YGe2SbTe5 (P3m1)

YGe2SbTe5 was built from ScGe2SbTe5 (P3m1; itself made from Ge2Sb2Te5 by substitution) by replacing Sc by Y.

rev-vdW-DF2: plane-wave DFT (VASP), gave the structure
HSE06: hybrid DFT (VASP), at the rev-vdW-DF2 geometry

Computing times, on virtual CPUs of a shared server
Method | k-points | One run
rev-vdW-DF2 (VASP) | 8×8×2 | not given
SCAN (GPAW) | 8×8×2 | 8 min on 2 CPUs
HSE06 (VASP) | 4×4×1 | not given
One run is the wall time to compute the 9-atom cell from scratch, at fixed geometry with those k-points, plus any analysis of its bands, orbitals and charges, which differs between methods.

The HSE06 k-mesh misses a band edge, which was reached by a step of 0.22 eV along the rev-vdW-DF2 bands. Spin-orbit coupling is left out of the properties listed below, though the crystal holds Te.

data_YGe2SbTe5
_symmetry_space_group_name_H-M 'P3m1'
_symmetry_Int_Tables_number 156
_cell_length_a 4.276
_cell_length_b 4.276
_cell_length_c 17.21
_cell_angle_alpha 90
_cell_angle_beta 90
_cell_angle_gamma 120
loop_
_atom_site_label
_atom_site_fract_x
_atom_site_fract_y
_atom_site_fract_z
Y1 0 0 0.3184
Ge1 0.3333 0.6667 0.8948
Ge2 0.6667 0.3333 0.0956
Sb1 0 0 0.6792
Te1 0 0 0.0034
Te2 0.6667 0.3333 0.8036
Te3 0.3333 0.6667 0.2058
Te4 0.3333 0.6667 0.5813
Te5 0.6667 0.3333 0.4179

Y has 6 Te at 3.00 to 3.14 Å; Ge has 6 Te at 2.93 to 3.11 Å; Sb has 6 Te at 2.99 to 3.27 Å.

Method | Band gap (eV) | Formation energy (eV/atom) | Volume per atom (Å³)
rev-vdW-DF2 | 0.50 | −0.465 | 30.28
HSE06 | 0.76 | n/a | n/a

In rev-vdW-DF2 the valence edge is mainly Te p; the conduction edge is mainly Ge p, Sb p and Te p.